Relaxed structures: CdPTe3

Biaxial strain was applied to CdPTe3 in the (001) plane. Positive strain is tensile. Indices refer to the conventional cell of the ordered crystal (C2/m). The atoms and the rest of the lattice relaxed, so that the only stress is the imposed one.

CdPTe3 (C2/m), -1.5% biaxial strain in the (001) plane, relaxed in PBE+D3(BJ) (VASP):
{"group": "C2/m", "cell": {"a": 6.878, "b": 11.924, "c": 7.473, "beta": 107.2}, "sites": [["Cd", "4g", 0, 0.3328, 0], ["P", "4i", 0.0505, 0, 0.1605], ["Te", "4i", 0.2486, 0.5, 0.269], ["Te", "8j", 0.2456, 0.3316, 0.7289]]}

CdPTe3 (C2/m), -3% biaxial strain in the (001) plane, relaxed in PBE+D3(BJ) (VASP):
{"group": "C2/m", "cell": {"a": 6.773, "b": 11.742, "c": 7.517, "beta": 106.78}, "sites": [["Cd", "4g", 0, 0.3331, 0], ["P", "4i", 0.0503, 0, 0.1598], ["Te", "4i", 0.2461, 0.5, 0.2712], ["Te", "8j", 0.2435, 0.3299, 0.7279]]}

CdPTe3 (C2/m), -4.5% biaxial strain in the (001) plane, relaxed in PBE+D3(BJ) (VASP):
{"group": "C2/m", "cell": {"a": 6.669, "b": 11.561, "c": 7.556, "beta": 106.27}, "sites": [["Cd", "4g", 0, 0.3339, 0], ["P", "4i", 0.0503, 0, 0.159], ["Te", "4i", 0.2439, 0.5, 0.2742], ["Te", "8j", 0.2415, 0.328, 0.7269]]}

CdPTe3 (C2/m), -4.5% biaxial strain in the (001) plane, other dimensions held, relaxed in PBE+D3(BJ) (VASP):
{"group": "C2/m", "cell": {"a": 6.669, "b": 11.561, "c": 7.401, "beta": 106.9}, "sites": [["Cd", "4g", 0, 0.3343, 0], ["P", "4i", 0.052, 0, 0.1617], ["Te", "4i", 0.2473, 0.5, 0.2793], ["Te", "8j", 0.2388, 0.3279, 0.7225]]}
